MnFeSi (P63/mmc)

This crystal was modelled from MnFeGe (P63/mmc) by replacing Ge by Si.

Method
We optimised the atoms and lattice with plane-wave PBEsol in GPAW, keeping the symmetry. We then ran r2SCAN (VASP) on the result. For comparison we relaxed it with the machine-learned potential MACE-MPA-0.

Computing times, on virtual CPUs of a shared server
Method | k-points | One run
PBEsol (GPAW) | 11×11×8 | 92 s on 8 CPUs
r2SCAN (VASP) | 11×11×8 | not given
MACE-MPA-0 | n/a | under 1 s on 1 CPU
One run is the wall time to compute the 6-atom cell from scratch, at fixed geometry with those k-points, plus any analysis of its bands, orbitals and charges, which differs between methods.

A machine-learned potential finds that this structure, once disturbed, distorts and gains at least 86 meV per atom. The density of states is a broadened average over interpolated bands, and can be 20% or more from the value at the Fermi level itself. The formation energy's elemental references include antiferromagnetic fcc Mn. The spins were started parallel, and another order may lie lower.

Structure
The crystal is hexagonal (P63/mmc). Its primitive cell in fractional coordinates:
a, b, c = 3.963, 3.963, 4.876 Å; α, β, γ = 90°, 90°, 120°
Mn 0 0 0
Mn 0 0 0.5
Fe 0.3333 0.6667 0.75
Fe 0.6667 0.3333 0.25
Si 0.3333 0.6667 0.25
Si 0.6667 0.3333 0.75

Properties
Formation energy (eV/atom): PBEsol gives −0.362, MACE-MPA-0 gives −0.349
Spin moment per atom (μB): PBEsol gives 0.88, r2SCAN gives 1.40
Volume per atom (Å³): PBEsol gives 11.05, MACE-MPA-0 gives 11.33
Bulk modulus (GPa): MACE-MPA-0 gives 132
Density of states at E_F (states/eV per atom): PBEsol gives 0.72, r2SCAN gives 0.93

It has no band gap in PBEsol, and the states at the Fermi level are mainly Fe d and Mn d.

Stability
At 0 K, MACE-MPA-0 finds it unstable, with imaginary vibration at the zone centre (down to 150i cm⁻¹).